V2WN3 (P-6m2)

This crystal was derived from Nb2WN3 (P-6m2; itself made from NbN by substitution) by replacing Nb by V.

Method
PBEsol: plane-wave DFT (VASP), gave the structure
PET-OMat-S: machine-learned potential, relaxed for itself

Computing times, on virtual CPUs of a shared server
Method | k-points | One run
PBEsol (VASP) | 16×16×5 | 96 s on 1 CPU
MS2 (VASP) | 16×16×5 | 3.7 min on 1 CPU
PET-OMat-S | n/a | under 1 s on 1 CPU
One run is the wall time to compute the 6-atom cell from scratch, at fixed geometry with those k-points, plus any analysis of its bands, orbitals and charges, which differs between methods.

The plasma energy is the unscreened one, from the bands' slopes on the Fermi surface, which was sampled on a fine grid of its own, and not on the k-mesh. It is not the plasmon's energy, which is shifted by transitions between bands. Among metals that have been measured, Drude fits to optical data mostly come within 10% of such values for simple and noble metals. They are up to about 40% lower for transition metals and their compounds, and lower still for strongly correlated ones. The mean over directions is a root mean square. Spin-orbit coupling can matter with W: in tests on metals with 5d elements, it lowered the plasma energy by 5% typically and 17% at most. The product ρλ of resistivity and mean free path follows from the Fermi surface alone, which was sampled on a fine grid of its own, and not on the k-mesh. It assumes one mean free path λ for all electrons, and gives neither ρ nor λ by itself. The smaller it is, the less resistivity a thin film's or wire's surfaces add. As a guide to real films it is rough: among metals that have been measured, fits to resistivity against thickness match it for some, and are larger for most, at times tenfold. The mean over directions is a harmonic one. Spin-orbit coupling can matter with W: in tests on W and Pt, it raised ρλ by 10 to 25%.

Properties
Formation energy (eV/atom): PBEsol gives −1.088, PET-OMat-S gives −0.942
Volume per atom (Å³): PBEsol gives 9.00, PET-OMat-S gives 9.25
Drude plasma energy (mean over directions), in eV: PBEsol gives 4.08
Resistivity times mean free path, ρλ (mean over directions), in 10⁻¹⁶ Ω m²: PBEsol gives 11.3

It has no band gap in PBEsol, and the states at the Fermi level are mainly V d and W d.

Stability
At 0 K, PET-OMat-S finds no imaginary vibration in a supercell of 24 atoms.

Structure
{"space_group": "P-6m2 (No. 187)", "abc_angstrom": [2.781, 2.781, 8.063], "angles": [90, 90, 120], "sites": [["N", "1c", 0.3333, 0.6667, 0], ["N", "2h", 0.3333, 0.6667, 0.3265], ["V", "2i", 0.6667, 0.3333, 0.1607], ["W", "1f", 0.6667, 0.3333, 0.5]]}